Monoclinic Pb2CdHgSn4Se8 from first principles

Pb2CdHgSn4Se8 was modelled from PbCdSn2S4 (I4/mmm; itself made from PbS by substitution) by replacing S by Se, then rearranging the Sn and Pb atoms into a pattern of space group Cccm, then replacing 50% of the Cd by Hg in an ordered pattern.

The geometry is from r2SCAN (VASP, 450 eV cutoff) under symmetry constraints. Values from PBEsol (VASP) and the machine-learned potential PET-OMAD-S follow a separate relaxation.

Computing times, on virtual CPUs of a shared Intel Xeon server
Method | k-points | One run
r2SCAN (VASP) | 5×5×4 | not given
r2SCAN (GPAW) | 5×5×4 | 14 min on 8 CPUs
PBEsol (VASP) | 5×5×4 | not given
TASK (VASP) | 5×5×4 | not given
LAK (VASP) | 5×5×4 | not given
HSE06 (VASP) | 3×3×2 | not given
PET-OMAD-S | n/a | under 1 s on 1 CPU
One run is the wall time to compute the 16-atom cell from scratch, at fixed geometry with those k-points, plus any analysis of its bands, orbitals and charges, which differs between methods.

The density of states is a broadened average over interpolated bands, and can be 20% or more from the value at the Fermi level itself.

data_Pb2CdHgSn4Se8
_symmetry_space_group_name_H-M 'P2/m'
_symmetry_Int_Tables_number 10
_cell_length_a 7.302
_cell_length_b 8.503
_cell_length_c 7.312
_cell_angle_alpha 90
_cell_angle_beta 108.76
_cell_angle_gamma 90
loop_
_atom_site_label
_atom_site_fract_x
_atom_site_fract_y
_atom_site_fract_z
Se1 0.2385 0 0.7538
Se2 0.2466 0.5 0.7378
Se3 0.258 0.2591 0.2644
Hg1 0 0 0
Cd1 0.5 0.5 0.5
Sn1 0 0.2535 0.5
Pb1 0.5 0.2509 0
Sn2 0.5 0 0.5
Sn3 0 0.5 0

Property | Method and value
Formation energy (eV/atom) | r2SCAN gives −0.453, PBEsol gives −0.414, PET-OMAD-S gives −0.419
Volume per atom (Å³) | r2SCAN gives 26.87, PBEsol gives 25.93, PET-OMAD-S gives 25.88
Bulk modulus (GPa) | PET-OMAD-S gives 54
Density of states within 0.4 eV of E_F (states/eV per atom) | r2SCAN gives 0.21, PBEsol gives 0.24

It has no band gap in r2SCAN.

At 0 K, PET-OMAD-S finds no imaginary vibration at the zone centre.